Relaxed structures: Ba5Bi2O2

In Ba5Bi2O2, a fraction x of the Ba atoms was replaced by Ca. Every composition used one cell of 9 atoms with 5 of these sites, and the atoms and the lattice relaxed.

Ba5Bi2O2 (P4/mmm), relaxed in HSE06 (our DFT code):
{"group": "P4/mmm", "cell": {"a": 5.386, "c": 10.643}, "sites": [["Ba", "1a", 0, 0, 0], ["Ba", "4i", 0, 0.5, 0.28], ["Bi", "1c", 0.5, 0.5, 0], ["Bi", "1d", 0.5, 0.5, 0.5], ["O", "2g", 0, 0, 0.24]]}

Ba5Bi2O2 (P4/mmm), relaxed in LDA (VASP):
{"group": "P4/mmm", "cell": {"a": 5.257, "c": 10.465}, "sites": [["Ba", "1a", 0, 0, 0], ["Ba", "4i", 0, 0.5, 0.2794], ["Bi", "1c", 0.5, 0.5, 0], ["Bi", "1d", 0.5, 0.5, 0.5], ["O", "2g", 0, 0, 0.2405]]}

Ba5Bi2O2 (P4/mmm), relaxed in MS1 (VASP):
{"group": "P4/mmm", "cell": {"a": 5.403, "c": 10.667}, "sites": [["Ba", "1a", 0, 0, 0], ["Ba", "4i", 0, 0.5, 0.2806], ["Bi", "1c", 0.5, 0.5, 0], ["Bi", "1d", 0.5, 0.5, 0.5], ["O", "2g", 0, 0, 0.2403]]}

Ba5Bi2O2 (P4/mmm), relaxed in HISS+SOC (our DFT code):
{"group": "P4/mmm", "cell": {"a": 5.369, "c": 10.642}, "sites": [["Ba", "1a", 0, 0, 0], ["Ba", "4i", 0, 0.5, 0.2802], ["Bi", "1c", 0.5, 0.5, 0], ["Bi", "1d", 0.5, 0.5, 0.5], ["O", "2g", 0, 0, 0.2398]]}

Ba5Bi2O2 (P4/mmm), relaxed in WC (SIESTA):
{"group": "P4/mmm", "cell": {"a": 5.339, "c": 10.543}, "sites": [["Ba", "1a", 0, 0, 0], ["Ba", "4i", 0, 0.5, 0.2807], ["Bi", "1c", 0.5, 0.5, 0], ["Bi", "1d", 0.5, 0.5, 0.5], ["O", "2g", 0, 0, 0.2427]]}

Ba4CaBi2O2 (P4/mmm), relaxed in PBEsol (our DFT code):
{"group": "P4/mmm", "cell": {"a": 5.278, "c": 10.16}, "sites": [["Ba", "4i", 0, 0.5, 0.2689], ["Bi", "1c", 0.5, 0.5, 0], ["Bi", "1d", 0.5, 0.5, 0.5], ["Ca", "1a", 0, 0, 0], ["O", "2g", 0, 0, 0.2176]]}

Ba4CaBi2O2 (P4/mmm), relaxed in r2SCAN (our DFT code):
{"group": "P4/mmm", "cell": {"a": 5.349, "c": 10.284}, "sites": [["Ba", "4i", 0, 0.5, 0.2687], ["Bi", "1c", 0.5, 0.5, 0], ["Bi", "1d", 0.5, 0.5, 0.5], ["Ca", "1a", 0, 0, 0], ["O", "2g", 0, 0, 0.2163]]}

Ba4CaBi2O2 (P4/mmm), relaxed in MS1 (VASP):
{"group": "P4/mmm", "cell": {"a": 5.355, "c": 10.309}, "sites": [["Ba", "4i", 0, 0.5, 0.27], ["Bi", "1c", 0.5, 0.5, 0], ["Bi", "1d", 0.5, 0.5, 0.5], ["Ca", "1a", 0, 0, 0], ["O", "2g", 0, 0, 0.2185]]}

Ba4CaBi2O2 (P4/mmm), relaxed in HISS+SOC (our DFT code):
{"group": "P4/mmm", "cell": {"a": 5.332, "c": 10.241}, "sites": [["Ba", "4i", 0, 0.5, 0.2689], ["Bi", "1c", 0.5, 0.5, 0], ["Bi", "1d", 0.5, 0.5, 0.5], ["Ca", "1a", 0, 0, 0], ["O", "2g", 0, 0, 0.2164]]}

Ba2Ca3Bi2O2 (P-4m2), unstable to distortion according to a learned potential, relaxed in PBEsol (our DFT code):
{"group": "P-4m2", "cell": {"a": 5.039, "c": 9.851}, "sites": [["Ba", "2g", 0, 0.5, 0.7188], ["Bi", "1b", 0.5, 0.5, 0], ["Bi", "1c", 0.5, 0.5, 0.5], ["Ca", "1a", 0, 0, 0], ["Ca", "2g", 0, 0.5, 0.2606], ["O", "2e", 0, 0, 0.2247]]}

Ba2Ca3Bi2O2 (P-4m2), unstable to distortion according to a learned potential, relaxed in r2SCAN (our DFT code):
{"group": "P-4m2", "cell": {"a": 5.096, "c": 9.948}, "sites": [["Ba", "2g", 0, 0.5, 0.7195], ["Bi", "1b", 0.5, 0.5, 0], ["Bi", "1c", 0.5, 0.5, 0.5], ["Ca", "1a", 0, 0, 0], ["Ca", "2g", 0, 0.5, 0.2613], ["O", "2e", 0, 0, 0.2239]]}

Ba2Ca3Bi2O2 (P-4m2), unstable to distortion according to a learned potential, relaxed in LDA (VASP):
{"group": "P-4m2", "cell": {"a": 4.973, "c": 9.788}, "sites": [["Ba", "2g", 0, 0.5, 0.7185], ["Bi", "1b", 0.5, 0.5, 0], ["Bi", "1c", 0.5, 0.5, 0.5], ["Ca", "1a", 0, 0, 0], ["Ca", "2g", 0, 0.5, 0.2591], ["O", "2e", 0, 0, 0.224]]}

Ba2Ca3Bi2O2 (P-4m2), unstable to distortion according to a learned potential, relaxed in MS1 (VASP):
{"group": "P-4m2", "cell": {"a": 5.112, "c": 9.982}, "sites": [["Ba", "2g", 0, 0.5, 0.7171], ["Bi", "1b", 0.5, 0.5, 0], ["Bi", "1c", 0.5, 0.5, 0.5], ["Ca", "1a", 0, 0, 0], ["Ca", "2g", 0, 0.5, 0.2611], ["O", "2e", 0, 0, 0.226]]}

Ba2Ca3Bi2O2 (P-4m2), unstable to distortion according to a learned potential, relaxed in HISS+SOC (our DFT code):
{"group": "P-4m2", "cell": {"a": 5.087, "c": 9.918}, "sites": [["Ba", "2g", 0, 0.5, 0.7197], ["Bi", "1b", 0.5, 0.5, 0], ["Bi", "1c", 0.5, 0.5, 0.5], ["Ca", "1a", 0, 0, 0], ["Ca", "2g", 0, 0.5, 0.2623], ["O", "2e", 0, 0, 0.2239]]}

Ba2Ca3Bi2O2 (P-4m2), unstable to distortion according to a learned potential, relaxed in WC (SIESTA):
{"group": "P-4m2", "cell": {"a": 5.055, "c": 9.872}, "sites": [["Ba", "2g", 0, 0.5, 0.7175], ["Bi", "1b", 0.5, 0.5, 0], ["Bi", "1c", 0.5, 0.5, 0.5], ["Ca", "1a", 0, 0, 0], ["Ca", "2g", 0, 0.5, 0.2588], ["O", "2e", 0, 0, 0.2246]]}

BaCa4Bi2O2 (Pmm2), unstable to distortion according to a learned potential, relaxed in HSE06 (our DFT code):
{"group": "Pmm2", "cell": {"a": 4.859, "b": 5.023, "c": 9.748}, "sites": [["Ba", "1b", 0, 0.5, 0.721], ["Bi", "1d", 0.5, 0.5, 0.0071], ["Bi", "1d", 0.5, 0.5, 0.485], ["Ca", "1a", 0, 0, 0.0064], ["Ca", "1b", 0, 0.5, 0.2653], ["Ca", "1c", 0.5, 0, 0.2791], ["Ca", "1c", 0.5, 0, 0.7277], ["O", "1a", 0, 0, 0.2344], ["O", "1a", 0, 0, 0.7739]]}

BaCa4Bi2O2 (Pmm2), unstable to distortion according to a learned potential, relaxed in MS1 (VASP):
{"group": "Pmm2", "cell": {"a": 4.909, "b": 5.019, "c": 9.813}, "sites": [["Ba", "1b", 0, 0.5, 0.7169], ["Bi", "1d", 0.5, 0.5, 0.0069], ["Bi", "1d", 0.5, 0.5, 0.4854], ["Ca", "1a", 0, 0, 0.0066], ["Ca", "1b", 0, 0.5, 0.2664], ["Ca", "1c", 0.5, 0, 0.2785], ["Ca", "1c", 0.5, 0, 0.7297], ["O", "1a", 0, 0, 0.2362], ["O", "1a", 0, 0, 0.7734]]}

BaCa4Bi2O2 (Pmm2), unstable to distortion according to a learned potential, relaxed in HISS+SOC (our DFT code):
{"group": "Pmm2", "cell": {"a": 4.823, "b": 5.037, "c": 9.746}, "sites": [["Ba", "1b", 0, 0.5, 0.7227], ["Bi", "1d", 0.5, 0.5, 0.0077], ["Bi", "1d", 0.5, 0.5, 0.485], ["Ca", "1a", 0, 0, 0.0062], ["Ca", "1b", 0, 0.5, 0.2647], ["Ca", "1c", 0.5, 0, 0.2805], ["Ca", "1c", 0.5, 0, 0.7252], ["O", "1a", 0, 0, 0.2342], ["O", "1a", 0, 0, 0.7739]]}

Ca5Bi2O2 (P4/mmm), relaxed in r2SCAN (our DFT code):
{"group": "P4/mmm", "cell": {"a": 4.775, "c": 9.504}, "sites": [["Bi", "1c", 0.5, 0.5, 0], ["Bi", "1d", 0.5, 0.5, 0.5], ["Ca", "1a", 0, 0, 0], ["Ca", "4i", 0, 0.5, 0.2767], ["O", "2g", 0, 0, 0.2377]]}

Ca5Bi2O2 (P4/mmm), relaxed in MS1 (VASP):
{"group": "P4/mmm", "cell": {"a": 4.82, "c": 9.567}, "sites": [["Bi", "1c", 0.5, 0.5, 0], ["Bi", "1d", 0.5, 0.5, 0.5], ["Ca", "1a", 0, 0, 0], ["Ca", "4i", 0, 0.5, 0.2772], ["O", "2g", 0, 0, 0.2384]]}

Ca5Bi2O2 (P4/mmm), relaxed in HISS+SOC (our DFT code):
{"group": "P4/mmm", "cell": {"a": 4.772, "c": 9.5}, "sites": [["Bi", "1c", 0.5, 0.5, 0], ["Bi", "1d", 0.5, 0.5, 0.5], ["Ca", "1a", 0, 0, 0], ["Ca", "4i", 0, 0.5, 0.2771], ["O", "2g", 0, 0, 0.237]]}

Ca5Bi2O2 (P4/mmm), relaxed in WC (SIESTA):
{"group": "P4/mmm", "cell": {"a": 4.748, "c": 9.452}, "sites": [["Bi", "1c", 0.5, 0.5, 0], ["Bi", "1d", 0.5, 0.5, 0.5], ["Ca", "1a", 0, 0, 0], ["Ca", "4i", 0, 0.5, 0.2763], ["O", "2g", 0, 0, 0.238]]}
